Relaxed structures: CsMn2P2

One point defect at a time was put into CsMn2P2: Mn vacancy; Cs vacancy; P interstitial. The perfect cell has 25 atoms. Its lattice was held, and the atoms relaxed.

A neutral Cs vacancy in CsMn2P2 (I4/mmm), 25-atom cell, spin-polarized, relaxed in PBEsol (doubtful: the run may have ended in a false, metastable or unconverged electronic or spin state):
{"group": "I4/m", "cell": {"a": 8.382, "c": 14.483}, "sites": [["Cs", "8h", 0.1197, 0.3066, 0.5], ["Mn", "4d", 0, 0.5, 0.25], ["Mn", "16i", 0.0997, 0.8005, 0.2508], ["P", "4e", 0, 0, 0.3368], ["P", "16i", 0.0995, 0.2993, 0.1656]]}

A neutral P interstitial in CsMn2P2 (I4/mmm), 25-atom cell, spin-polarized, relaxed in PBEsol (doubtful: the run may have ended in a false, metastable or unconverged electronic or spin state):
{"group": "I4", "cell": {"a": 8.382, "c": 14.483}, "sites": [["Cs", "2a", 0, 0, 0.8428], ["Cs", "8c", 0.1039, 0.301, 0.3016], ["Mn", "4b", 0, 0.5, 0.0494], ["Mn", "8c", 0.0988, 0.8005, 0.0528], ["Mn", "8c", 0.0999, 0.8016, 0.5531], ["P", "2a", 0, 0, 0.1379], ["P", "2a", 0, 0, 0.4603], ["P", "2a", 0, 0, 0.6416], ["P", "8c", 0.0998, 0.3091, 0.637], ["P", "8c", 0.1012, 0.3021, 0.9688]]}
